Relaxed structures: La3RuTe

In La3RuTe, one Te atom in 6 was replaced by Cl, Br or I. All runs used one cell of 30 atoms, in which the atoms and the lattice relaxed.

La3RuTe (C2/m), relaxed in r2SCAN (doubtful: the cell's symmetry or starting geometry may have kept it from a lower structure):
{"group": "C2/m", "cell": {"a": 12.493, "b": 4.417, "c": 11.474, "beta": 105.89}, "sites": [["La", "4i", 0.0975, 0, 0.3922], ["La", "4i", 0.1321, 0.5, 0.1282], ["La", "4i", 0.1386, 0.5, 0.673], ["Ru", "4i", 0.2274, 0.5, 0.3822], ["Te", "4i", 0.0939, 0, 0.8885]]}

La3RuTe (C2/m), relaxed in PBEsol:
{"group": "C2/m", "cell": {"a": 12.222, "b": 4.314, "c": 11.223, "beta": 104.87}, "sites": [["La", "4i", 0.0922, 0, 0.3902], ["La", "4i", 0.1314, 0.5, 0.1255], ["La", "4i", 0.1384, 0.5, 0.6721], ["Ru", "4i", 0.2298, 0.5, 0.3906], ["Te", "4i", 0.094, 0, 0.8895]]}

La3RuTe (C2/m), relaxed in HSE06:
{"group": "C2/m", "cell": {"a": 12.646, "b": 4.354, "c": 11.424, "beta": 105.1}, "sites": [["La", "4i", 0.0991, 0, 0.3912], ["La", "4i", 0.1324, 0.5, 0.1249], ["La", "4i", 0.1417, 0.5, 0.6753], ["Ru", "4i", 0.2284, 0.5, 0.3874], ["Te", "4i", 0.0911, 0, 0.8876]]}

Cl substituting for Te in La3RuTe (C2/m), 1 in 6, relaxed in r2SCAN (doubtful: the cells may differ in a second way, such as a distortion that only some of them made, so their differences needn't come from the stated change):
30
Lattice="6.1381 -6.7349 -0.18 -6.1381 -6.7349 0.18 3.2489 0 -11.322" pbc="T T T"
Te 7.989 -6.735 -10.368
Te 1.818 -8.906 -9.978
La 4.561 -6.735 -9.994
Te 1.818 -4.564 -9.978
La 4.491 -11.207 -9.943
La 4.491 -2.262 -9.943
La 0.747 -11.166 -7.675
La 0.747 -2.304 -7.675
La 0.599 -6.735 -7.59
Ru 5.174 -6.735 -7.428
Ru -1.304 -8.98 -7.284
Ru -1.304 -4.49 -7.284
La 3.425 -8.916 -6.834
La 3.425 -4.554 -6.834
La -2.995 -6.735 -6.679
La 6.231 -6.735 -4.79
La -0.196 -8.911 -4.482
La -0.196 -4.558 -4.482
Ru 4.567 -8.993 -4.036
Ru 4.567 -4.477 -4.036
Ru -2.029 -6.735 -3.906
La 2.47 -11.167 -3.698
La 2.711 -6.735 -3.684
La 2.47 -2.303 -3.698
La -1.313 -11.085 -1.374
La -1.4 -6.735 -1.373
La -1.313 -2.385 -1.374
Te 1.421 -8.947 -1.328
Te 1.421 -4.523 -1.328
Cl -4.36 -6.735 -0.758

Cl substituting for Te in La3RuTe (C2/m), 1 in 6, relaxed in PBEsol:
30
Lattice="6.1703 -6.4391 0.0773 -6.1703 -6.4391 -0.0773 2.8082 0 -10.7425" pbc="T T T"
Te 7.645 -6.439 -9.578
Te 1.368 -8.577 -9.54
Te 1.368 -4.301 -9.54
La 4.161 -10.781 -9.403
La 4.112 -6.439 -9.419
La 4.161 -2.097 -9.403
La 0.174 -10.751 -7.273
La 0.174 -2.127 -7.273
La 0.216 -6.439 -7.211
Ru -1.608 -8.587 -6.588
La -3.289 -6.439 -6.623
Ru -1.608 -4.292 -6.588
La 2.845 -8.61 -6.548
Ru 4.549 -6.439 -6.518
La 2.845 -4.268 -6.548
La -0.054 -8.653 -4.211
Ru 4.338 -8.599 -4.163
Ru -1.698 -6.439 -4.223
Ru 4.338 -4.279 -4.163
La -0.054 -4.225 -4.211
La 6.004 -6.439 -4.137
La 2.634 -10.81 -3.461
La 2.536 -6.439 -3.51
La 2.634 -2.069 -3.461
La -1.485 -10.649 -1.35
La -1.253 -6.439 -1.357
La -1.485 -2.229 -1.35
Te 1.397 -8.641 -1.188
Te 1.397 -4.237 -1.188
Cl -4.238 -6.439 -1.112

Cl substituting for Te in La3RuTe (C2/m), 1 in 6, relaxed in HSE06 (doubtful: the cells may differ in a second way, such as a distortion that only some of them made, so their differences needn't come from the stated change):
30
Lattice="6.2099 -6.6519 -0.1484 -6.2099 -6.6519 0.1484 3.2268 0 -11.3806" pbc="T T T"
Te 8.063 -6.652 -10.415
La 4.629 -6.652 -10.085
La 4.518 -11.037 -9.998
Te 1.866 -8.782 -10.023
Te 1.866 -4.522 -10.023
La 4.518 -2.267 -9.998
La 0.734 -11.008 -7.771
La 0.734 -2.295 -7.771
La 0.575 -6.652 -7.689
Ru -1.298 -8.867 -7.351
Ru 5.322 -6.652 -7.437
Ru -1.298 -4.436 -7.351
La 3.494 -8.783 -6.864
La 3.494 -4.521 -6.864
La -3.014 -6.652 -6.745
La 6.17 -6.652 -4.818
La -0.297 -8.781 -4.522
La -0.297 -4.523 -4.522
Ru 4.503 -8.89 -4.041
Ru -2.162 -6.652 -3.976
Ru 4.503 -4.414 -4.041
La 2.455 -11.012 -3.696
La 2.68 -6.652 -3.658
La 2.455 -2.292 -3.696
La -1.419 -10.928 -1.375
La -1.443 -6.652 -1.374
La -1.419 -2.376 -1.375
Te 1.371 -8.838 -1.346
Te 1.371 -4.466 -1.346
Cl -4.271 -6.652 -0.54

Br substituting for Te in La3RuTe (C2/m), 1 in 6, relaxed in r2SCAN (doubtful: the cells may differ in a second way, such as a distortion that only some of them made, so their differences needn't come from the stated change):
30
Lattice="6.1124 -6.7551 -0.1884 -6.1124 -6.7551 0.1884 3.2532 0 -11.318" pbc="T T T"
Te 7.949 -6.755 -10.31
Te 1.764 -8.936 -10.01
La 4.519 -6.755 -9.966
Te 1.764 -4.575 -10.01
La 4.449 -11.226 -9.876
La 4.449 -2.284 -9.876
La 0.727 -11.213 -7.65
La 0.727 -2.297 -7.65
La 0.563 -6.755 -7.589
Ru 5.106 -6.755 -7.43
Ru -1.298 -9.027 -7.202
Ru -1.298 -4.483 -7.202
La 3.36 -8.928 -6.837
La 3.36 -4.583 -6.837
La -2.968 -6.755 -6.652
La 6.19 -6.755 -4.731
La -0.085 -8.983 -4.47
La -0.085 -4.527 -4.47
Ru 4.53 -9.001 -4.065
Ru 4.53 -4.509 -4.065
Ru -1.828 -6.755 -3.921
La 2.553 -11.213 -3.718
La 2.672 -6.755 -3.669
La 2.553 -2.297 -3.718
La -1.248 -11.182 -1.373
La -1.257 -6.755 -1.418
La -1.248 -2.328 -1.373
Te 1.46 -9.006 -1.3
Te 1.46 -4.504 -1.3
Br -4.573 -6.755 -1.079

Br substituting for Te in La3RuTe (C2/m), 1 in 6, relaxed in PBEsol:
30
Lattice="6.0893 -6.4883 0.0138 -6.0893 -6.4883 -0.0138 2.8822 0 -10.8104" pbc="T T T"
Te 1.404 -8.629 -9.627
Te 7.554 -6.488 -9.648
Te 1.404 -4.347 -9.627
La 4.129 -6.488 -9.457
La 4.119 -10.81 -9.403
La 4.119 -2.166 -9.403
La 0.272 -10.811 -7.275
La 0.249 -6.488 -7.259
La 0.272 -2.165 -7.275
Ru -1.541 -8.662 -6.607
La 2.874 -8.622 -6.598
La -3.225 -6.488 -6.596
Ru 4.604 -6.488 -6.589
La 2.874 -4.355 -6.598
Ru -1.541 -4.315 -6.607
La 0.01 -8.663 -4.225
Ru 4.399 -8.652 -4.206
Ru -1.703 -6.488 -4.19
La 6.095 -6.488 -4.2
La 0.01 -4.314 -4.225
Ru 4.399 -4.324 -4.206
La 2.632 -10.802 -3.557
La 2.632 -2.175 -3.557
La 2.617 -6.488 -3.537
La -1.292 -10.772 -1.361
La -1.207 -6.488 -1.387
La -1.292 -2.204 -1.361
Te 1.462 -8.68 -1.182
Br -4.56 -6.488 -1.211
Te 1.462 -4.297 -1.182

Br substituting for Te in La3RuTe (C2/m), 1 in 6, relaxed in HSE06 (doubtful: the cells may differ in a second way, such as a distortion that only some of them made, so their differences needn't come from the stated change):
30
Lattice="6.1933 -6.6752 -0.0764 -6.1933 -6.6752 0.0764 3.0942 0 -11.1423" pbc="T T T"
Te 7.885 -6.675 -10.036
Te 1.594 -8.844 -9.881
Te 1.594 -4.506 -9.881
La 4.381 -6.675 -9.776
La 4.345 -11.109 -9.664
La 4.345 -2.241 -9.664
La 0.475 -11.097 -7.56
La 0.475 -2.253 -7.56
La 0.384 -6.675 -7.496
Ru 4.926 -6.675 -7.147
Ru -1.441 -8.921 -6.969
Ru -1.441 -4.43 -6.969
La 3.192 -8.841 -6.765
La 3.192 -4.51 -6.765
La -3.115 -6.675 -6.689
La 6.107 -6.675 -4.496
La -0.055 -8.912 -4.373
La -0.055 -4.439 -4.373
Ru 4.472 -8.904 -4.103
Ru -1.74 -6.675 -4.107
Ru 4.472 -4.447 -4.103
La 2.663 -11.12 -3.64
La 2.662 -6.675 -3.57
La 2.663 -2.231 -3.64
La -1.233 -6.675 -1.457
La -1.333 -11.054 -1.381
La -1.333 -2.297 -1.381
Te 1.463 -8.942 -1.243
Br -4.591 -6.675 -1.201
Te 1.463 -4.409 -1.243

I substituting for Te in La3RuTe (C2/m), 1 in 6, relaxed in r2SCAN (doubtful: the cells may differ in a second way, such as a distortion that only some of them made, so their differences needn't come from the stated change):
30
Lattice="6.1411 -6.7546 -0.1949 -6.1411 -6.7546 0.1949 3.2781 0 -11.355" pbc="T T T"
Te 7.966 -6.755 -10.319
Te 1.771 -8.935 -10.042
La 4.538 -6.755 -10.001
Te 1.771 -4.574 -10.042
La 4.453 -11.2 -9.877
La 4.453 -2.309 -9.877
La 0.722 -11.215 -7.672
La 0.722 -2.294 -7.672
La 0.555 -6.755 -7.619
Ru 5.114 -6.755 -7.469
Ru -1.297 -9.029 -7.202
Ru -1.297 -4.48 -7.202
La 3.37 -8.917 -6.861
La 3.37 -4.592 -6.861
La -2.962 -6.755 -6.665
La 6.178 -6.755 -4.753
La -0.051 -9 -4.487
La -0.051 -4.509 -4.487
Ru 4.525 -8.996 -4.092
Ru 4.525 -4.513 -4.092
Ru -1.751 -6.755 -3.956
La 2.61 -11.215 -3.762
La 2.61 -2.295 -3.762
La 2.668 -6.755 -3.676
La -1.163 -6.755 -1.45
La -1.265 -11.183 -1.377
La -1.265 -2.326 -1.377
Te 1.472 -9.027 -1.308
Te 1.472 -4.482 -1.308
I -4.592 -6.755 -1.056

I substituting for Te in La3RuTe (C2/m), 1 in 6, relaxed in PBEsol:
30
Lattice="6.1072 -6.4854 0.0051 -6.1072 -6.4854 -0.0051 2.9057 0 -10.8636" pbc="T T T"
Te 1.411 -8.621 -9.674
Te 7.563 -6.485 -9.685
Te 1.411 -4.35 -9.674
La 4.147 -6.485 -9.502
La 4.122 -10.772 -9.422
La 4.122 -2.199 -9.422
La 0.274 -10.806 -7.306
La 0.243 -6.485 -7.293
La 0.274 -2.165 -7.306
Ru -1.54 -8.661 -6.625
La 2.887 -8.609 -6.632
La -3.222 -6.485 -6.625
Ru 4.617 -6.485 -6.629
La 2.887 -4.361 -6.632
Ru -1.54 -4.31 -6.625
La 6.12 -6.485 -4.252
La 0.018 -8.654 -4.246
Ru 4.423 -8.647 -4.243
Ru -1.692 -6.485 -4.219
La 0.018 -4.317 -4.246
Ru 4.423 -4.323 -4.243
La 2.659 -10.784 -3.602
La 2.648 -6.485 -3.559
La 2.659 -2.187 -3.602
La -1.279 -10.77 -1.365
La -1.153 -6.485 -1.403
La -1.279 -2.201 -1.365
Te 1.474 -8.678 -1.196
I -4.585 -6.485 -1.167
Te 1.474 -4.293 -1.196

I substituting for Te in La3RuTe (C2/m), 1 in 6, relaxed in HSE06 (doubtful: the cells may differ in a second way, such as a distortion that only some of them made, so their differences needn't come from the stated change):
30
Lattice="6.2585 -6.6246 -0.0318 -6.2585 -6.6246 0.0318 3.0483 0 -11.066" pbc="T T T"
Te 7.846 -6.625 -9.895
Te 1.526 -8.796 -9.833
Te 1.526 -4.453 -9.833
La 4.328 -6.625 -9.673
La 4.293 -11 -9.573
La 4.293 -2.25 -9.573
La 0.338 -11.034 -7.48
La 0.295 -6.625 -7.456
La 0.338 -2.215 -7.48
Ru 4.813 -6.625 -6.905
Ru -1.525 -8.857 -6.82
Ru -1.525 -4.392 -6.82
La 3.095 -8.784 -6.74
La -3.178 -6.625 -6.695
La 3.095 -4.466 -6.74
La 6.194 -6.625 -4.392
La -0.034 -8.841 -4.343
La -0.034 -4.409 -4.343
Ru 4.535 -8.84 -4.225
Ru -1.715 -6.625 -4.187
Ru 4.535 -4.409 -4.225
La 2.748 -11.012 -3.648
La 2.73 -6.625 -3.582
La 2.748 -2.237 -3.648
La -1.332 -10.985 -1.396
La -1.176 -6.625 -1.449
La -1.332 -2.264 -1.396
Te 1.493 -8.87 -1.235
I -4.687 -6.625 -1.166
Te 1.493 -4.379 -1.235
